Relaxed structures: Sc2In3AlN6

The amount of Hg in Sc2In3AlN6 was varied, by putting it in place of one In atom (site 2 of 3) in cells of 36 and 24 atoms. In each cell the atoms and the lattice relaxed.

Hg substituting for In (site 2 of 3) in Sc2In3AlN6 (P3m1), 11.1% Hg, relaxed in PBEsol (Quantum ESPRESSO):
{"group": "P31m", "cell": {"a": 5.528, "c": 15.575}, "sites": [["Al", "3c", 0, 0.6734, 0.1689], ["Hg", "1a", 0, 0, 0.3349], ["In", "1a", 0, 0, 0.8317], ["In", "2b", "1/3", "2/3", 0.3288], ["In", "2b", "1/3", "2/3", 0.8319], ["In", "3c", 0, 0.3337, 0.0073], ["N", "1a", 0, 0, 0.0986], ["N", "1a", 0, 0, 0.5815], ["N", "2b", "1/3", "2/3", 0.0954], ["N", "2b", "1/3", "2/3", 0.5831], ["N", "3c", 0, 0.3331, 0.7443], ["N", "3c", 0, 0.3458, 0.2346], ["N", "3c", 0, 0.6511, 0.4219], ["N", "3c", 0, 0.6675, 0.9194], ["Sc", "3c", 0, 0.3311, 0.498], ["Sc", "3c", 0, 0.6653, 0.664]]}

Hg substituting for In (site 2 of 3) in Sc2In3AlN6 (P3m1), 16.7% Hg, relaxed in PBEsol (Quantum ESPRESSO):
24
Lattice="1.6011 2.7768 0.0817 -3.2021 0 -0.1618 1.5941 0.009 32.3505" pbc="T T T"
N -2.732 0.73 0.76
Al 0.377 0.73 2.764
N -1.255 1.656 3.281
Hg -1.353 1.663 5.374
N -1.443 1.675 7.364
Sc 0.107 2.6 8.445
N 0.035 0.749 9.868
Sc -1.626 1.674 10.982
N -0.09 2.599 12.362
In -0.158 0.748 13.692
N 1.374 1.673 15.154
In -0.295 2.598 16.423
N -0.366 0.745 17.834
Al 1.18 1.671 19.001
N -0.476 2.595 20.019
In -0.548 0.744 21.421
N 0.985 1.668 22.868
Sc 2.523 2.593 24.188
N -0.743 0.741 25.301
Sc 0.792 1.667 26.684
N 2.332 2.592 27.977
In -0.941 0.739 29.217
N 0.594 1.664 30.615
In 2.12 2.59 32.176
